Computed properties of VFe2Pt2 (C2/m)

The starting structure is a calculated one from the Alexandria database (agm005880986).

Method
PBEsol: plane-wave DFT (VASP), gave the structure
PET-OMat-S: machine-learned potential, relaxed for itself

Computing times, on virtual CPUs of a shared Intel Xeon server
Method | k-points | One run
PBEsol (VASP) | 11×11×9 | not given
r2SCAN (VASP) | 11×11×9 | not given
r2SCAN-L (VASP) | 11×11×9 | not given
PET-OMat-S | n/a | under 1 s on 1 CPU
PBEsol+DMFT (w2dynamics) | 10×10×10 | 13 min on 8 CPUs
One run is the wall time to compute the 5-atom cell from scratch, at fixed geometry with those k-points, plus any analysis of its bands, orbitals and charges, which differs between methods. DMFT's k-points and times are for primitive cells, which can have fewer atoms, and one run covers its bands and all the iterations of its loop.

Bulk VFe2Pt2 was computed with parallel spins. At its relaxed geometry under PBEsol, the lower of two antiparallel starts ends within 15 meV per magnetic atom, so the true order is left open. The k-mesh alone can make changes of about 3% in the density of states, so its trend here is hardly resolved.

Structure
data_VFe2Pt2
_symmetry_space_group_name_H-M 'C2/m'
_symmetry_Int_Tables_number 12
_cell_length_a 8.328
_cell_length_b 3.728
_cell_length_c 5.931
_cell_angle_alpha 90
_cell_angle_beta 134.47
_cell_angle_gamma 90
loop_
_atom_site_label
_atom_site_fract_x
_atom_site_fract_y
_atom_site_fract_z
V1 0 0 0
Fe1 0.1992 0 0.7996
Pt1 0.5912 0 0.3838

Stability
At 0 K, PET-OMat-S finds no imaginary vibration in a supercell of 40 atoms.

Properties
Property | Method and value
Formation energy (eV/atom) | PET-OMat-S gives −0.287
Volume per atom (Å³) | PET-OMat-S gives 13.60
Bulk modulus (GPa) | PET-OMat-S gives 154

Dynamical mean-field theory (PBEsol+DMFT in w2dynamics; U = 6.6 eV and J = 0.82 eV on Fe d; U = 4.9 eV and J = 0.64 eV on V d) describes the paramagnet at 600 K. Such results depend on U and J. The paramagnet is a metal whose quasiparticles are damped, so its mass enhancement is rough. It has a mass enhancement of 2.9 and unscreened d moments of up to 1.7 μB.